Relaxed structures: Ti6CoCu5

Films of Ti6CoCu5 with (001) faces were cut to different thicknesses. Each has the bulk's composition, and bare surfaces. Indices refer to the conventional cell of the ordered crystal (C2/m). On the cubic axes of the simpler crystal in which Co and Cu aren't told apart, (001) is of the type {110}. The in-plane lattice was held at the bulk's, and all atoms relaxed.

Ti6CoCu5 (C2/m), spin-polarized, relaxed in r2SCAN (doubtful):
{"group": "C2/m", "cell": {"a": 8.757, "b": 5.978, "c": 6.813, "beta": 107.36}, "sites": [["Co", "2b", 0, 0.5, 0], ["Cu", "2a", 0, 0, 0], ["Cu", "4i", 0.1901, 0.5, 0.6727], ["Cu", "4i", 0.1946, 0, 0.6735], ["Ti", "4e", 0.25, 0.25, 0], ["Ti", "8j", 0.0674, 0.2503, 0.3356]]}

The (001) surface of Ti6CoCu5 (C2/m), 6.3 Å film, spin-polarized, relaxed in PBEsol:
12
Lattice="5.2588 -0.0019 0 -1.6926 4.9789 0 0 0 17.4163" pbc="T T F"
Ti 2.706 0.086 6.687
Ti 4.354 2.387 6.687
Cu 1.718 2.535 6.705
Cu -1.609 4.919 6.705
Ti 0.901 1.237 8.708
Co 3.53 1.236 8.708
Cu 0.055 3.727 8.708
Ti 2.684 3.726 8.708
Ti 2.706 0.086 10.73
Ti 4.355 2.386 10.73
Cu 1.718 2.535 10.712
Cu -1.609 4.919 10.712

The (001) surface of Ti6CoCu5 (C2/m), 6.3 Å film, spin-polarized, relaxed in r2SCAN (doubtful):
12
Lattice="5.2957 -0.0527 0 -1.7526 4.9976 0 0 0 17.4163" pbc="T T F"
Ti 2.683 0.003 6.579
Ti 4.403 2.403 6.579
Cu 1.763 2.479 6.689
Cu -1.724 4.977 6.689
Ti 0.895 1.229 8.708
Co 3.543 1.203 8.708
Cu 0.019 3.728 8.708
Ti 2.667 3.702 8.708
Cu 1.763 2.479 10.727
Cu -1.724 4.977 10.727
Ti 2.683 0.003 10.837
Ti 4.403 2.403 10.837

The (001) surface of Ti6CoCu5 (C2/m), 12.6 Å film, spin-polarized, relaxed in PBEsol:
24
Lattice="5.2588 -0.0019 0 -1.6926 4.9789 0 0 0 23.7112" pbc="T T F"
Ti 2.541 0.202 6.59
Ti 4.192 2.506 6.59
Cu 5.169 0.063 6.742
Cu 1.565 2.645 6.738
Co 3.29 1.409 8.48
Cu -0.11 3.845 8.485
Ti 0.773 1.345 8.746
Ti 2.541 3.813 8.746
Ti 2.657 0.022 10.662
Ti 4.4 2.454 10.662
Cu 1.806 2.472 10.998
Cu -1.615 4.923 10.986
Cu 3.472 1.278 12.725
Cu 0.051 3.729 12.713
Ti 0.892 1.201 13.049
Ti 2.716 3.746 13.049
Ti -0.684 2.389 14.965
Ti 1.084 4.857 14.965
Cu 1.967 2.357 15.226
Co -1.433 4.793 15.231
Cu 3.64 1.158 16.969
Cu 0.292 3.557 16.973
Ti 1.008 1.021 17.121
Ti 2.924 3.694 17.121

The (001) surface of Ti6CoCu5 (C2/m), 12.6 Å film, spin-polarized, relaxed in r2SCAN (doubtful):
24
Lattice="5.2957 -0.0527 0 -1.7526 4.9976 0 0 0 23.7112" pbc="T T F"
Ti 2.808 -0.02 6.447
Ti 4.465 2.293 6.447
Cu -1.602 4.889 6.646
Cu 1.829 2.431 6.654
Cu 0.119 3.656 8.386
Co 3.632 1.139 8.564
Ti 0.985 1.157 8.672
Ti 2.764 3.64 8.672
Ti -0.732 2.495 10.713
Ti 0.945 4.836 10.713
Cu 2.001 2.308 10.804
Cu -1.749 4.995 10.923
Cu 3.559 1.192 12.788
Cu -0.191 3.879 12.907
Ti 0.865 1.351 12.998
Ti 2.542 3.691 12.998
Ti 2.578 0.032 15.039
Ti 4.342 2.494 15.039
Co 5.226 -0.003 15.147
Cu 1.691 2.53 15.325
Cu 3.412 1.297 17.065
Cu -0.019 3.756 17.057
Ti 0.755 1.21 17.264
Ti 2.64 3.841 17.264

The (001) surface of Ti6CoCu5 (C2/m), 18.9 Å film, spin-polarized, relaxed in PBEsol:
36
Lattice="5.2588 -0.0019 0 -1.6926 4.9789 0 0 0 30.0061" pbc="T T F"
Ti 2.57 0.126 6.603
Ti 4.273 2.503 6.603
Cu 1.636 2.594 6.742
Cu 5.201 0.039 6.763
Co 3.334 1.377 8.392
Cu -0.079 3.823 8.589
Ti 0.832 1.31 8.759
Ti 2.593 3.768 8.759
Ti 2.769 0.024 10.714
Ti 4.434 2.347 10.714
Cu -1.445 4.801 10.855
Cu 1.821 2.461 10.978
Cu 0.07 3.716 12.76
Cu 3.349 1.367 12.89
Ti 0.801 1.186 12.979
Ti 2.7 3.837 12.979
Ti -0.827 2.476 15.003
Cu 1.802 2.475 15.003
Co -1.674 4.965 15.003
Ti 0.956 4.964 15.003
Ti 0.904 1.112 17.027
Ti 2.804 3.764 17.027
Cu 0.256 3.583 17.116
Cu 3.534 1.234 17.246
Cu 1.783 2.489 19.028
Cu 5.049 0.148 19.151
Ti -0.83 2.603 19.292
Ti 0.835 4.926 19.292
Ti 1.011 1.182 21.247
Ti 2.772 3.64 21.247
Cu 3.684 1.127 21.417
Co 0.27 3.573 21.615
Cu -1.597 4.91 23.243
Cu 1.968 2.356 23.264
Ti -0.669 2.446 23.404
Ti 1.035 4.824 23.404

The (001) surface of Ti6CoCu5 (C2/m), 18.9 Å film, spin-polarized, relaxed in r2SCAN (doubtful):
36
Lattice="5.2957 -0.0527 0 -1.7526 4.9976 0 0 0 30.0061" pbc="T T F"
Ti -0.786 2.33 6.359
Ti 1.084 4.94 6.359
Cu 1.869 2.402 6.549
Cu -1.571 4.868 6.567
Cu 0.133 3.647 8.337
Co 3.676 1.108 8.46
Ti 1.034 1.143 8.573
Ti 2.793 3.598 8.573
Ti -0.662 2.41 10.649
Ti 1.048 4.797 10.649
Cu 2.072 2.258 10.709
Cu -1.61 4.895 10.739
Cu 3.554 1.195 12.807
Ti 0.899 1.255 12.86
Ti 2.644 3.691 12.86
Cu -0.074 3.795 12.88
Ti -0.857 2.485 15.003
Cu 1.791 2.459 15.003
Co -1.733 4.984 15.003
Ti 0.915 4.957 15.003
Cu 3.656 1.123 17.126
Ti 0.938 1.227 17.146
Ti 2.683 3.662 17.146
Cu 0.028 3.722 17.2
Cu 5.192 0.022 19.267
Cu 1.51 2.66 19.297
Ti 2.534 0.12 19.357
Ti 4.244 2.507 19.357
Ti 0.789 1.319 21.433
Ti 2.548 3.774 21.433
Co -0.094 3.809 21.546
Cu 3.449 1.27 21.669
Cu 5.153 0.049 23.439
Cu 1.712 2.515 23.457
Ti 2.498 -0.023 23.648
Ti 4.368 2.587 23.648
